Relaxed structures: AuAlSn2O6

In AuAlSn2O6 at 5 GPa, every Sn atom was replaced by Mn, Zr or Hf. Each began in the structure of AuAlSn2O6, and the atoms and the lattice relaxed at 5 GPa within its symmetry.

AuAlMn2O6 (Pmm2), at 5 GPa, spin-polarized, relaxed in PBEsol (VASP):
{"group": "Pmm2", "cell": {"a": 3.231, "b": 8.775, "c": 3.677}, "sites": [["Al", "1b", 0, 0.5, 0.7432], ["Au", "1a", 0, 0, 0.93], ["Mn", "2h", 0.5, 0.2243, 0.4292], ["O", "1c", 0.5, 0, 0.4342], ["O", "1d", 0.5, 0.5, 0.9084], ["O", "2g", 0, 0.3324, 0.4397], ["O", "2h", 0.5, 0.191, 0.9329]]}

AuAlZr2O6 (Pmm2), at 5 GPa, relaxed in PBEsol (VASP):
{"group": "Pmm2", "cell": {"a": 3.516, "b": 8.976, "c": 4.029}, "sites": [["Al", "1b", 0, 0.5, 0.7071], ["Au", "1a", 0, 0, 0.8962], ["O", "1c", 0.5, 0, 0.4644], ["O", "1d", 0.5, 0.5, 0.7983], ["O", "2g", 0, 0.3377, 0.4454], ["O", "2h", 0.5, 0.1939, 0.9681], ["Zr", "2h", 0.5, 0.2233, 0.4634]]}
